Relaxed structures: CdFeO2

In CdFeO2, every Cd atom was replaced by Mg or Zn. Each began in the structure of CdFeO2, and the atoms and the lattice relaxed within its symmetry.

MgFeO2 (P4/mmm), spin-polarized, unstable to distortion according to a learned potential, relaxed in PBEsol (Quantum ESPRESSO):
{"group": "P4/mmm", "cell": {"a": 3.711, "c": 2.847}, "sites": [["Fe", "1d", 0.5, 0.5, 0.5], ["Mg", "1a", 0, 0, 0], ["O", "2e", 0, 0.5, 0.5]]}

ZnFeO2 (P4/mmm), spin-polarized, unstable to distortion according to a learned potential, relaxed in PBEsol (Quantum ESPRESSO):
{"group": "P4/mmm", "cell": {"a": 3.746, "c": 2.811}, "sites": [["Fe", "1d", 0.5, 0.5, 0.5], ["O", "2e", 0, 0.5, 0.5], ["Zn", "1a", 0, 0, 0]]}

ZnFeO2 (P4/mmm), held on the lattice of CdFeO2, spin-polarized, relaxed in PBEsol (Quantum ESPRESSO) (doubtful):
{"group": "P4/mmm", "cell": {"a": 3.827, "c": 3.13}, "sites": [["Fe", "1d", 0.5, 0.5, 0.5], ["O", "2e", 0, 0.5, 0.5], ["Zn", "1a", 0, 0, 0]]}
